Relaxed structures: Ba2LaRuO6

The crystal structure of Ba2LaRuO6 at 5 GPa was changed from R-3 to P-1 or C2/m. The composition was held, and the atoms and the lattice relaxed at 5 GPa within each structure's symmetry.

Ba2LaRuO6 (P-1), at 5 GPa, spin-polarized, relaxed in PBE (VASP):
{"group": "P-1", "cell": {"a": 5.991, "b": 5.991, "c": 6.019, "alpha": 60.76, "beta": 60.5, "gamma": 60.22}, "sites": [["Ba", "2i", 0.2495, 0.749, 0.755], ["La", "1g", 0, 0.5, 0.5], ["O", "2i", 0.234, 0.2511, 0.8097], ["O", "2i", 0.2785, 0.1734, 0.2814], ["O", "2i", 0.302, 0.7413, 0.2047], ["Ru", "1d", 0.5, 0, 0]]}

Ba2LaRuO6 (C2/m), at 5 GPa, spin-polarized, relaxed in PBE (VASP):
{"group": "C2/m", "cell": {"a": 10.398, "b": 5.989, "c": 6.077, "beta": 125.29}, "sites": [["Ba", "4i", 0.2479, 0, 0.2447], ["La", "2c", 0, 0, 0.5], ["O", "4i", 0.2274, 0.5, 0.282], ["O", "8j", 0.0291, 0.2696, 0.8029], ["Ru", "2b", 0, 0.5, 0]]}
